Relaxed structures from a DFT study of Mg on Al's site in AlF3 (R-3c)

They can include metastable forms and reference structures, such as a clean host or a free molecule. Learned potentials proposed many of the starting structures, and made any amorphous part.

A periodic cell (Al15F48Mg, charge -1), relaxed in r2SCAN:
64
Lattice="-4.884 -8.4593 0 -9.768 0 0 -4.884 -2.8198 -8.323" pbc="T T T"
F -14.221 -9.871 -7.277
F -16.087 -8.125 -7.276
F -11.202 -8.125 -7.286
F -13.642 -7.383 -7.278
F -8.756 -7.331 -7.269
F -11.736 -5.669 -7.268
F -6.895 -5.639 -7.288
F -8.806 -3.919 -7.268
F -11.201 -3.154 -7.287
F -9.233 -9.794 -7.224
F -13.634 -4.022 -7.221
F -6.435 -3.096 -7.223
Al -14.65 -8.459 -6.246
Al -9.751 -8.463 -6.248
Al -12.22 -4.242 -6.248
Al -7.328 -4.214 -6.249
F -15.659 -9.527 -5.208
F -10.781 -9.54 -5.208
F -13.22 -8.801 -5.208
F -15.069 -7.051 -5.208
F -10.196 -7.049 -5.203
F -8.329 -5.309 -5.203
F -10.771 -4.562 -5.204
F -5.88 -4.568 -5.21
F -12.634 -2.812 -5.208
F -8.331 -8.75 -5.148
F -13.175 -5.329 -5.145
F -7.79 -2.843 -5.146
Al -14.65 -5.64 -4.163
Al -9.765 -5.639 -4.163
Al -12.208 -1.41 -4.163
Al -7.324 -1.41 -4.162
F -11.741 -8.437 -3.18
F -6.357 -5.95 -3.181
F -11.201 -2.529 -3.177
F -6.898 -8.467 -3.119
F -13.65 -6.71 -3.117
F -8.762 -6.716 -3.12
F -11.202 -5.971 -3.122
F -9.337 -4.229 -3.122
F -4.463 -4.229 -3.118
F -6.311 -2.48 -3.118
F -3.872 -1.753 -3.119
F -8.752 -1.74 -3.117
Al -12.204 -7.066 -2.077
Al -7.311 -7.038 -2.078
Al -9.782 -2.815 -2.076
Al -4.882 -2.82 -2.08
F -13.098 -8.18 -1.101
F -10.725 -7.358 -1.057
F -5.897 -7.256 -1.105
F -7.794 -5.612 -1.056
F -10.775 -3.951 -1.058
F -3.443 -3.154 -1.05
F -10.299 -1.484 -1.097
F -8.33 -8.123 -1.037
F -12.634 -5.64 -1.038
F -5.889 -3.897 -1.048
F -8.33 -3.156 -1.039
F -5.309 -1.408 -1.049
Al -12.207 -4.229 -0.001
Al -7.323 -4.23 -0.001
Mg -9.766 0.001 0
Al -4.882 0 -0.001

A periodic cell (Al15F48Mg, charge +1), relaxed in r2SCAN:
64
Lattice="-4.884 -8.4593 0 -9.768 0 0 -4.884 -2.8198 -8.323" pbc="T T T"
Al -7.309 -6.976 -8.321
Mg -5.218 -3.146 -8.277
Al -9.765 -2.83 -8.316
F -18.041 -10.025 -7.652
F -11.138 -8.227 -7.353
F -14.288 -9.869 -7.284
F -16.108 -8.053 -7.261
F -13.608 -7.43 -7.271
F -8.79 -7.408 -7.287
F -6.895 -5.541 -7.314
F -11.229 -3.233 -7.345
F -11.732 -5.748 -7.24
F -13.669 -4.059 -7.238
F -8.793 -3.889 -7.239
F -6.481 -2.93 -6.997
Al -12.21 -4.316 -6.253
Al -14.666 -8.454 -6.241
Al -7.368 -4.183 -6.161
Al -9.883 -8.265 -6.143
F -8.433 -9.016 -5.485
F -15.713 -9.529 -5.242
F -10.838 -9.43 -5.177
F -13.257 -8.807 -5.168
F -15.058 -7.056 -5.184
F -8.29 -5.377 -5.223
F -5.892 -4.568 -5.185
F -10.707 -4.523 -5.249
F -12.65 -2.892 -5.249
F -10.247 -6.952 -5.124
F -13.165 -5.374 -5.135
F -7.863 -2.857 -5.033
Al -4.886 -5.644 -4.152
Al -9.69 -5.533 -4.167
Al -12.211 -1.508 -4.202
Al -7.385 -1.396 -4.109
F -7.02 -8.488 -3.224
F -11.156 -5.773 -3.17
F -11.19 -2.617 -3.248
F -3.892 -1.785 -3.197
F -8.787 -6.69 -3.121
F -6.325 -6.008 -3.148
F -9.205 -4.192 -3.139
F -4.469 -4.24 -3.11
F -6.324 -2.428 -3.11
F -11.867 -8.401 -3.011
F -13.628 -6.706 -3.029
F -8.787 -1.677 -3.026
Al -12.069 -6.835 -2.195
Al -7.322 -7.072 -2.097
Al -9.791 -2.874 -2.112
Al -4.887 -2.816 -2.093
F -10.461 -1.573 -1.195
F -5.896 -7.401 -1.086
F -10.802 -7.34 -1.052
F -12.622 -5.576 -1.073
F -7.757 -5.639 -1.07
F -10.755 -3.988 -1.068
F -5.903 -3.877 -1.052
F -5.283 -1.386 -1.076
F -8.345 -8.116 -1.037
F -8.369 -3.136 -1.005
F -3.447 -3.131 -1.046
F -13.17 -7.928 -0.575
Al -7.34 -4.25 -0.037

A periodic cell (Al15F48Mg, atomic moments summing to 0.9 μB), relaxed in r2SCAN:
64
Lattice="-4.884 -8.4593 0 -9.768 0 0 -4.884 -2.8198 -8.323" pbc="T T T"
F -14.227 -9.873 -7.281
F -16.085 -8.119 -7.282
F -11.198 -8.127 -7.289
F -13.639 -7.385 -7.282
F -8.758 -7.355 -7.27
F -11.749 -5.66 -7.266
F -6.902 -5.637 -7.284
F -8.788 -3.912 -7.269
F -11.201 -3.159 -7.286
F -9.25 -9.8 -7.223
F -13.621 -4.003 -7.221
F -6.421 -3.116 -7.219
Al -14.649 -8.459 -6.246
Al -9.768 -8.445 -6.225
Al -12.189 -4.242 -6.226
Al -7.344 -4.237 -6.222
F -15.665 -9.522 -5.208
F -10.782 -9.545 -5.214
F -13.22 -8.806 -5.208
F -8.34 -8.756 -5.154
F -15.066 -7.046 -5.209
F -10.219 -7.039 -5.201
F -13.178 -5.318 -5.154
F -8.329 -5.337 -5.201
F -5.884 -4.567 -5.209
F -10.747 -4.548 -5.201
F -12.632 -2.815 -5.209
F -7.787 -2.849 -5.149
Al -14.65 -5.64 -4.163
Al -9.765 -5.64 -4.163
Al -12.208 -1.41 -4.163
Al -7.324 -1.41 -4.163
F -11.745 -8.43 -3.176
F -6.355 -5.961 -3.172
F -11.19 -2.522 -3.172
F -6.899 -8.464 -3.117
F -13.648 -6.713 -3.117
F -8.784 -6.731 -3.125
F -11.202 -5.942 -3.124
F -9.312 -4.24 -3.125
F -4.467 -4.233 -3.117
F -6.312 -2.474 -3.117
F -3.866 -1.757 -3.118
F -8.75 -1.734 -3.112
Al -12.188 -7.041 -2.103
Al -7.343 -7.037 -2.099
Al -9.763 -2.835 -2.1
Al -4.882 -2.82 -2.08
F -13.112 -8.163 -1.106
F -10.744 -7.367 -1.055
F -5.91 -7.276 -1.104
F -7.782 -5.62 -1.059
F -10.773 -3.924 -1.055
F -10.281 -1.48 -1.101
F -8.331 -8.12 -1.038
F -12.629 -5.642 -1.041
F -5.893 -3.894 -1.044
F -8.333 -3.153 -1.037
F -3.446 -3.159 -1.044
F -5.305 -1.406 -1.045
Al -12.208 -4.229 -0.001
Al -7.324 -4.23 -0.001
Mg -9.766 0 -0.001
Al -4.882 0 -0.001

A periodic cell (Al37F114Mg, charge -1), relaxed in r2SCAN:
152
Lattice="0 0 -12.4844 7.326 9.8692 4.1615 12.21 -1.4099 -4.1615" pbc="T T T"
F 12.733 0.077 -15.536
Al 12.229 1.41 -14.563
F 6.326 0.336 -13.515
F 11.193 0.355 -13.505
F 8.754 1.068 -13.521
F 13.649 1.125 -13.458
F 11.783 2.828 -13.519
Al 4.875 0.006 -12.485
Al 9.767 -0.004 -12.484
Al 12.211 4.229 -12.488
F 10.779 -1.067 -11.438
F 3.464 -0.35 -11.439
F 8.336 -0.324 -11.422
F 5.304 1.411 -11.434
F 10.182 1.411 -11.439
F 3.45 3.165 -11.438
F 8.338 3.161 -11.442
F 13.226 3.168 -11.444
F 5.894 3.883 -11.443
F 10.777 3.893 -11.448
F 15.664 3.882 -11.448
F 12.63 5.641 -11.449
F 15.606 7.359 -11.423
F 17.986 8.169 -11.375
Al 4.879 2.821 -10.398
Al 9.771 2.822 -10.403
Al 14.656 2.818 -10.405
Al 12.209 7.054 -10.409
Al 17.084 7.066 -10.401
F 6.901 0.001 -9.36
F 11.792 0 -9.37
F 3.874 1.752 -9.358
F 8.753 1.759 -9.364
F 13.639 1.757 -9.369
F 6.313 2.479 -9.358
F 11.214 2.487 -9.386
F 4.454 4.222 -9.354
F 9.354 4.227 -9.36
F 14.233 4.229 -9.366
F 6.314 5.915 -9.385
F 11.201 5.981 -9.373
F 16.08 5.97 -9.357
F 8.757 6.693 -9.369
F 13.637 6.706 -9.365
F 11.793 8.463 -9.369
F 2.037 -0.002 -9.343
F 16.62 8.438 -9.296
Al 2.439 1.412 -8.322
Al 7.327 1.41 -8.319
Al 12.206 1.408 -8.324
Al 4.894 5.644 -8.324
Al 9.769 5.649 -8.322
Al 14.652 5.641 -8.327
F 10.733 1.105 -7.35
F 3.457 0.345 -7.276
F 8.326 0.339 -7.289
F 13.23 0.353 -7.302
F 1.012 1.067 -7.276
F 5.894 1.067 -7.281
F 2.877 2.811 -7.261
F 7.742 2.822 -7.281
F 12.629 2.821 -7.287
F 5.896 4.569 -7.273
F 10.78 4.558 -7.292
F 15.66 4.567 -7.287
F 8.341 5.297 -7.277
F 13.22 5.297 -7.288
F 5.292 7.043 -7.278
F 10.243 7.015 -7.262
F 15.063 7.05 -7.282
F 13.225 8.804 -7.286
F 8.352 8.672 -7.212
Al 0 0 -6.242
Al 4.885 -0.005 -6.242
Al 9.777 0.017 -6.246
Al 7.329 4.232 -6.237
Al 12.207 4.226 -6.247
Al 9.758 8.442 -6.239
Al 14.651 8.463 -6.243
F 11.184 -0.214 -5.273
F 6.31 -0.346 -5.199
F 4.473 1.409 -5.203
F 9.292 1.444 -5.223
F 14.244 1.416 -5.207
F 6.316 3.162 -5.197
F 11.194 3.162 -5.208
F 3.876 3.891 -5.198
F 8.755 3.901 -5.192
F 13.64 3.89 -5.212
F 6.906 5.638 -5.198
F 11.794 5.637 -5.204
F 16.659 5.648 -5.224
F 13.641 7.392 -5.204
F 18.523 7.391 -5.209
F 6.306 8.106 -5.183
F 11.21 8.12 -5.196
F 16.079 8.114 -5.208
F 8.802 7.354 -5.135
Al 4.884 2.818 -4.158
Al 9.767 2.809 -4.162
Al 14.642 2.814 -4.161
Al 12.209 7.048 -4.165
Al 17.097 7.047 -4.163
Al 7.329 7.05 -4.161
F 2.915 0.021 -3.188
F 7.743 -0.004 -3.115
F 5.899 1.752 -3.119
F 10.779 1.765 -3.116
F 3.456 2.488 -3.128
F 8.335 2.478 -3.112
F 13.222 2.544 -3.1
F 5.303 4.23 -3.119
F 10.182 4.232 -3.125
F 15.082 4.236 -3.131
F 8.321 5.971 -3.099
F 13.223 5.98 -3.126
F 5.896 6.702 -3.116
F 10.783 6.7 -3.121
F 15.662 6.706 -3.126
F 7.744 8.458 -3.115
F 12.635 8.458 -3.125
F 17.499 8.461 -3.142
Al 2.451 1.393 -2.084
Al 7.327 1.405 -2.076
Al 4.879 5.641 -2.08
Al 9.764 5.636 -2.082
Al 14.657 5.638 -2.087
F 1.55 0.29 -1.11
F 3.93 1.1 -1.062
F 14.232 7.048 -1.051
F 11.2 8.782 -1.063
F 6.906 2.818 -1.036
F 3.872 4.577 -1.037
F 8.758 4.566 -1.037
F 13.642 4.576 -1.042
F 6.309 5.291 -1.041
F 11.198 5.298 -1.043
F 16.085 5.294 -1.047
F 9.354 7.048 -1.046
F 16.072 8.808 -1.045
F 8.756 9.526 -1.047
Mg 0 0 0
Al 7.324 4.23 0.003
Al 9.769 8.463 -0.001
Al 14.661 8.453 0
F 7.753 5.631 1.034
F 5.886 7.334 0.974
F 10.781 7.391 1.036
F 8.343 8.104 1.021
F 13.21 8.123 1.03
Al 7.307 7.049 2.078
F 6.803 8.381 3.052

A periodic cell (Al15F48Mg, charge -1), relaxed in HSE06:
64
Lattice="-4.884 -8.4593 0 -9.768 0 0 -4.884 -2.8198 -8.323" pbc="T T T"
F -14.238 -9.872 -7.276
F -16.079 -8.111 -7.275
F -11.192 -8.113 -7.289
F -13.635 -7.397 -7.277
F -8.748 -7.34 -7.268
F -11.75 -5.671 -7.268
F -6.911 -5.638 -7.29
F -8.803 -3.908 -7.267
F -11.196 -3.169 -7.292
F -9.248 -9.786 -7.216
F -13.617 -4.015 -7.213
F -6.435 -3.117 -7.216
Al -14.65 -8.46 -6.245
Al -9.749 -8.46 -6.245
Al -12.216 -4.243 -6.245
Al -7.332 -4.215 -6.245
F -15.667 -9.512 -5.207
F -10.788 -9.526 -5.208
F -13.228 -8.814 -5.208
F -15.052 -7.051 -5.208
F -10.185 -7.046 -5.203
F -8.336 -5.301 -5.202
F -10.772 -4.572 -5.204
F -5.887 -4.583 -5.21
F -12.619 -2.809 -5.209
F -8.337 -8.761 -5.144
F -13.182 -5.316 -5.143
F -7.777 -2.842 -5.143
Al -14.649 -5.639 -4.162
Al -9.766 -5.64 -4.162
Al -12.208 -1.41 -4.163
Al -7.324 -1.41 -4.163
F -11.756 -8.438 -3.181
F -6.35 -5.964 -3.184
F -11.195 -2.517 -3.18
F -6.913 -8.469 -3.116
F -13.645 -6.698 -3.116
F -8.759 -6.707 -3.122
F -11.195 -5.979 -3.124
F -9.345 -4.233 -3.124
F -4.48 -4.228 -3.117
F -6.304 -2.465 -3.116
F -8.743 -1.753 -3.116
F -3.865 -1.767 -3.118
Al -12.2 -7.062 -2.08
Al -7.316 -7.036 -2.08
Al -9.782 -2.821 -2.08
Al -4.881 -2.82 -2.08
F -13.096 -8.162 -1.11
F -10.73 -7.373 -1.058
F -5.914 -7.265 -1.114
F -7.782 -5.608 -1.058
F -10.784 -3.938 -1.057
F -10.283 -1.494 -1.109
F -8.335 -8.112 -1.034
F -12.622 -5.641 -1.035
F -5.897 -3.881 -1.047
F -8.338 -3.166 -1.036
F -3.453 -3.168 -1.049
F -5.293 -1.408 -1.049
Al -12.208 -4.23 -0.002
Al -7.324 -4.23 -0.001
Mg -9.766 0 -0.001
Al -4.881 0 -0.001

A periodic cell (Al15F48Mg, net moment 1 μB), relaxed in HSE06:
64
Lattice="-4.884 -8.4593 0 -9.768 0 0 -4.884 -2.8198 -8.323" pbc="T T T"
Al -17.094 -7.06 -8.314
F -14.231 -9.843 -7.282
F -16.08 -8.074 -7.253
F -11.208 -8.133 -7.282
F -8.768 -7.509 -7.277
F -13.625 -7.4 -7.273
F -11.741 -5.683 -7.267
F -6.923 -5.59 -7.29
F -13.598 -4.015 -7.275
F -8.627 -3.791 -7.28
F -11.13 -3.189 -7.3
F -6.329 -2.852 -7.206
F -9.608 -10.074 -7.068
Al -12.195 -4.247 -6.272
Al -14.646 -8.448 -6.234
Al -9.848 -8.43 -6.169
Al -7.337 -4.244 -6.153
F -5.842 -4.541 -5.261
F -12.621 -2.811 -5.264
F -15.689 -9.5 -5.225
F -13.252 -8.837 -5.178
F -8.394 -8.843 -5.218
F -15.03 -7.026 -5.211
F -10.218 -7.015 -5.187
F -13.165 -5.296 -5.153
F -8.342 -5.336 -5.208
F -10.748 -4.557 -5.216
F -10.836 -9.489 -5.133
F -7.735 -2.854 -5.103
Al -14.617 -5.629 -4.163
Al -12.214 -1.437 -4.184
Al -9.777 -5.619 -4.147
Al -7.36 -1.393 -4.091
F -6.942 -8.468 -3.172
F -11.761 -8.399 -3.17
F -6.35 -5.947 -3.228
F -11.193 -2.558 -3.224
F -13.629 -6.681 -3.1
F -8.766 -6.702 -3.134
F -11.2 -5.917 -3.113
F -9.301 -4.227 -3.134
F -4.494 -4.22 -3.114
F -6.323 -2.431 -3.059
F -3.853 -1.791 -3.123
F -8.778 -1.731 -3.063
Al -12.162 -7.023 -2.085
Al -7.297 -7.026 -2.124
Al -9.815 -2.867 -2.091
Al -4.878 -2.814 -2.064
F -5.857 -7.308 -1.189
F -13.006 -8.153 -1.085
F -10.684 -7.34 -1.077
F -7.737 -5.609 -1.078
F -10.799 -3.988 -1.072
F -10.417 -1.567 -1.112
F -8.287 -8.082 -1.044
F -12.631 -5.666 -1.002
F -5.902 -3.866 -1.031
F -8.38 -3.162 -1.019
F -3.465 -3.192 -1.011
F -5.222 -1.393 -1.024
Mg -9.686 -0.12 -0.218
Al -9.725 -8.419 -0.018
Al -7.337 -4.226 -0.011

A periodic cell (Al15F48Mg, charge +1), relaxed in HSE06:
64
Lattice="-4.884 -8.4593 0 -9.768 0 0 -4.884 -2.8198 -8.323" pbc="T T T"
Mg -5.242 -3.169 -8.268
Al -9.768 -2.834 -8.322
F -18.031 -10.07 -7.69
F -11.235 -3.248 -7.36
F -14.309 -9.875 -7.29
F -11.111 -8.224 -7.349
F -16.094 -8.032 -7.266
F -13.595 -7.451 -7.273
F -8.775 -7.414 -7.269
F -6.901 -5.534 -7.325
F -11.749 -5.752 -7.23
F -13.674 -4.068 -7.227
F -8.796 -3.884 -7.239
F -6.496 -2.936 -6.994
Al -14.662 -8.456 -6.244
Al -12.213 -4.311 -6.248
Al -7.377 -4.184 -6.16
Al -9.873 -8.258 -6.122
F -8.443 -8.965 -5.402
F -15.727 -9.508 -5.252
F -10.705 -4.522 -5.252
F -12.645 -2.868 -5.265
F -10.837 -9.438 -5.187
F -13.261 -8.828 -5.173
F -15.03 -7.052 -5.188
F -8.297 -5.385 -5.233
F -5.9 -4.585 -5.194
F -10.272 -6.949 -5.115
F -13.158 -5.349 -5.108
F -7.859 -2.865 -5.024
Al -9.69 -5.529 -4.169
Al -12.218 -1.487 -4.204
Al -4.886 -5.643 -4.149
Al -7.381 -1.396 -4.113
F -11.175 -2.595 -3.266
F -7.012 -8.483 -3.213
F -6.322 -6.017 -3.152
F -11.149 -5.757 -3.166
F -3.875 -1.79 -3.174
F -8.781 -6.685 -3.124
F -9.198 -4.19 -3.148
F -4.496 -4.237 -3.108
F -6.315 -2.412 -3.111
F -11.858 -8.383 -3.045
F -13.626 -6.7 -3.024
F -8.766 -1.673 -3.014
Al -12.061 -6.829 -2.214
Al -7.317 -7.075 -2.095
Al -9.789 -2.874 -2.124
Al -4.889 -2.814 -2.091
F -10.451 -1.583 -1.199
F -10.81 -7.358 -1.07
F -5.902 -7.421 -1.09
F -12.614 -5.593 -1.068
F -7.74 -5.641 -1.069
F -10.775 -3.984 -1.094
F -5.282 -1.386 -1.076
F -8.352 -8.112 -1.039
F -5.913 -3.862 -1.049
F -8.379 -3.153 -1.002
F -3.461 -3.145 -1.04
F -13.177 -7.93 -0.552
Al -7.335 -4.254 -0.034
Al -2.425 -4.156 -0.002

A periodic cell (Al15F48Mg, net moment 1 μB), relaxed in HSE06:
64
Lattice="-4.884 -8.4593 0 -9.768 0 0 -4.884 -2.8198 -8.323" pbc="T T T"
F -14.241 -9.873 -7.281
F -16.078 -8.106 -7.283
F -11.188 -8.119 -7.292
F -13.631 -7.399 -7.282
F -8.752 -7.371 -7.272
F -11.767 -5.658 -7.267
F -6.913 -5.632 -7.289
F -8.775 -3.896 -7.27
F -11.199 -3.174 -7.292
F -9.276 -9.799 -7.216
F -13.607 -3.988 -7.219
F -6.411 -3.135 -7.212
Al -14.65 -8.459 -6.246
Al -9.77 -8.429 -6.215
Al -12.177 -4.246 -6.215
Al -7.353 -4.249 -6.21
F -15.674 -9.509 -5.209
F -10.789 -9.534 -5.219
F -13.227 -8.821 -5.209
F -8.35 -8.77 -5.153
F -15.048 -7.045 -5.209
F -10.217 -7.033 -5.198
F -13.185 -5.304 -5.154
F -8.334 -5.335 -5.195
F -10.745 -4.554 -5.198
F -5.886 -4.577 -5.213
F -12.622 -2.811 -5.215
F -7.767 -2.848 -5.152
Al -17.092 -9.868 -4.163
Al -14.648 -5.641 -4.162
Al -9.766 -5.639 -4.162
Al -7.324 -1.409 -4.162
F -11.763 -8.431 -3.174
F -6.345 -5.976 -3.17
F -11.182 -2.508 -3.173
F -6.912 -8.468 -3.109
F -13.643 -6.701 -3.11
F -8.786 -6.725 -3.127
F -11.197 -5.944 -3.129
F -9.316 -4.245 -3.128
F -4.483 -4.234 -3.116
F -6.304 -2.458 -3.117
F -3.858 -1.771 -3.118
F -8.743 -1.745 -3.107
Al -12.178 -7.031 -2.113
Al -7.354 -7.033 -2.109
Al -9.762 -2.849 -2.111
Al -4.882 -2.821 -2.08
F -13.117 -8.145 -1.113
F -10.754 -7.384 -1.057
F -5.926 -7.295 -1.107
F -7.766 -5.62 -1.06
F -10.781 -3.907 -1.054
F -10.265 -1.482 -1.11
F -8.331 -8.107 -1.033
F -12.617 -5.647 -1.037
F -5.901 -3.879 -1.043
F -8.345 -3.159 -1.033
F -3.453 -3.173 -1.043
F -5.288 -1.406 -1.044
Al -9.766 -8.459 -0.001
Al -12.208 -4.23 -0.001
Al -7.325 -4.23 -0.002
Mg -9.763 -0.001 -0.003

A periodic cell (Al15F48Mg, charge +1), relaxed in DD-RSH-CAM:
64
Lattice="-4.884 -8.4593 0 -9.768 0 0 -4.884 -2.8198 -8.323" pbc="T T T"
Mg -5.234 -3.175 -8.264
Al -9.785 -2.834 -8.32
F -17.961 -10.075 -7.732
F -7.014 -5.524 -7.36
F -11.214 -3.34 -7.385
F -14.466 -9.877 -7.291
F -11.046 -8.118 -7.347
F -16.017 -7.918 -7.281
F -13.528 -7.58 -7.273
F -8.699 -7.528 -7.244
F -11.879 -5.751 -7.207
F -13.659 -3.979 -7.194
F -8.765 -3.772 -7.215
F -6.449 -3.013 -6.976
Al -14.668 -8.458 -6.244
Al -12.224 -4.292 -6.24
Al -7.382 -4.196 -6.163
Al -9.856 -8.252 -6.109
F -8.515 -8.999 -5.31
F -12.533 -2.826 -5.284
F -15.807 -9.368 -5.244
F -10.903 -9.367 -5.229
F -13.331 -8.963 -5.189
F -14.886 -7.049 -5.197
F -8.358 -5.314 -5.25
F -5.958 -4.699 -5.21
F -10.76 -4.589 -5.247
F -10.19 -6.946 -5.116
F -13.205 -5.227 -5.08
F -7.741 -2.894 -5
Al -4.892 -5.643 -4.151
Al -9.699 -5.529 -4.175
Al -12.226 -1.464 -4.195
Al -7.372 -1.402 -4.126
F -11.107 -2.482 -3.285
F -7.117 -8.5 -3.157
F -6.272 -6.139 -3.168
F -11.104 -5.835 -3.162
F -9.289 -4.181 -3.173
F -3.803 -1.921 -3.155
F -11.945 -8.359 -3.111
F -8.731 -6.593 -3.123
F -4.65 -4.246 -3.098
F -6.243 -2.288 -3.109
F -13.584 -6.599 -3.022
F -8.687 -1.768 -3.013
Al -12.058 -6.849 -2.228
Al -7.328 -7.073 -2.088
Al -9.782 -2.872 -2.138
Al -4.895 -2.818 -2.085
F -10.313 -1.565 -1.209
F -10.873 -7.473 -1.101
F -5.962 -7.49 -1.076
F -12.506 -5.627 -1.057
F -7.616 -5.628 -1.08
F -10.854 -3.89 -1.137
F -5.146 -1.392 -1.067
F -8.417 -7.991 -1.013
F -5.986 -3.744 -1.036
F -8.448 -3.262 -0.994
F -3.538 -3.284 -1.033
F -13.22 -7.911 -0.559
Al -7.339 -4.25 -0.024
Al -2.426 -4.171 -0.01

A periodic cell (Al15F48Mg, net moment 1 μB), relaxed in DD-RSH-CAM:
64
Lattice="-4.884 -8.4593 0 -9.768 0 0 -4.884 -2.8198 -8.323" pbc="T T T"
Al -7.315 -7.032 -8.321
Al -9.767 -2.839 -8.311
Mg -5.09 -2.868 -8.161
F -7.017 -5.571 -7.35
F -11.218 -3.261 -7.373
F -14.417 -9.879 -7.294
F -9.353 -9.791 -7.259
F -16 -7.963 -7.283
F -11.102 -7.999 -7.298
F -13.553 -7.539 -7.284
F -11.9 -5.668 -7.26
F -8.657 -7.437 -7.247
F -13.607 -3.884 -7.169
F -8.826 -3.833 -7.195
F -6.548 -3.091 -7.13
Al -14.648 -8.461 -6.249
Al -9.745 -8.458 -6.245
Al -12.211 -4.246 -6.235
Al -7.378 -4.23 -6.208
F -5.924 -4.678 -5.252
F -10.757 -4.648 -5.275
F -15.742 -9.379 -5.213
F -10.864 -9.441 -5.233
F -13.296 -8.961 -5.218
F -10.078 -7.054 -5.18
F -14.882 -7.048 -5.203
F -8.323 -5.306 -5.211
F -12.465 -2.82 -5.205
F -8.416 -8.891 -5.148
F -13.2 -5.217 -5.093
F -7.712 -2.906 -5.041
Al -9.707 -5.609 -4.208
Al -4.89 -5.632 -4.174
Al -12.204 -1.412 -4.165
Al -7.322 -1.419 -4.173
F -11.89 -8.363 -3.203
F -6.293 -6.086 -3.207
F -11.117 -5.912 -3.187
F -9.395 -4.186 -3.181
F -11.095 -2.382 -3.179
F -7.067 -8.469 -3.117
F -8.732 -6.592 -3.089
F -4.628 -4.243 -3.117
F -6.23 -2.308 -3.106
F -3.782 -1.906 -3.117
F -13.592 -6.613 -3.042
F -8.648 -1.771 -3.041
Al -12.075 -6.909 -2.227
Al -7.314 -7.044 -2.086
Al -9.762 -2.821 -2.088
Al -4.879 -2.825 -2.084
F -5.916 -7.43 -1.161
F -13.102 -8.319 -1.091
F -10.869 -7.514 -1.102
F -7.613 -5.622 -1.062
F -10.859 -3.853 -1.109
F -3.519 -3.321 -1.062
F -10.112 -1.473 -1.079
F -5.144 -1.405 -1.051
F -8.4 -7.994 -1.002
F -12.507 -5.723 -1.004
F -5.965 -3.752 -1.047
F -8.409 -3.29 -1.03
Al -7.313 -4.236 -0.001

A periodic cell (Al15F48Mg, charge -1), relaxed in DD-RSH-CAM:
64
Lattice="-4.884 -8.4593 0 -9.768 0 0 -4.884 -2.8198 -8.323" pbc="T T T"
F -14.368 -9.87 -7.277
F -16.013 -7.999 -7.277
F -11.129 -8.007 -7.293
F -13.572 -7.509 -7.28
F -8.684 -7.444 -7.262
F -11.874 -5.675 -7.261
F -7.035 -5.636 -7.294
F -8.745 -3.8 -7.26
F -11.136 -3.277 -7.297
F -9.378 -9.793 -7.203
F -13.558 -3.9 -7.201
F -6.365 -3.226 -7.204
Al -14.65 -8.46 -6.245
Al -9.753 -8.454 -6.239
Al -12.208 -4.242 -6.239
Al -7.334 -4.221 -6.239
F -15.732 -9.398 -5.207
F -10.853 -9.416 -5.207
F -13.293 -8.927 -5.209
F -14.921 -7.05 -5.209
F -10.069 -7.043 -5.201
F -8.397 -5.202 -5.199
F -10.827 -4.674 -5.202
F -5.95 -4.694 -5.21
F -12.491 -2.808 -5.208
F -8.4 -8.871 -5.144
F -13.245 -5.205 -5.142
F -7.65 -2.842 -5.143
Al -14.649 -5.639 -4.162
Al -9.766 -5.64 -4.162
Al -12.208 -1.41 -4.163
Al -7.324 -1.41 -4.163
F -11.883 -8.438 -3.181
F -6.287 -6.075 -3.184
F -11.131 -2.407 -3.18
F -7.041 -8.471 -3.117
F -13.583 -6.587 -3.116
F -8.704 -6.605 -3.125
F -11.135 -6.078 -3.127
F -9.461 -4.237 -3.127
F -4.611 -4.229 -3.115
F -6.239 -2.351 -3.115
F -8.678 -1.862 -3.117
F -3.8 -1.88 -3.118
Al -12.197 -7.056 -2.086
Al -7.323 -7.036 -2.086
Al -9.777 -2.826 -2.087
Al -4.881 -2.82 -2.081
F -13.166 -8.054 -1.122
F -10.788 -7.482 -1.066
F -5.973 -7.381 -1.127
F -7.657 -5.604 -1.065
F -10.848 -3.833 -1.063
F -10.153 -1.488 -1.122
F -8.394 -8.005 -1.03
F -12.499 -5.643 -1.031
F -5.96 -3.768 -1.045
F -8.401 -3.271 -1.032
F -3.519 -3.278 -1.047
F -5.164 -1.409 -1.048
Al -12.208 -4.23 -0.002
Al -7.324 -4.23 -0.001
Mg -9.766 0 -0.001
Al -4.881 0 -0.001
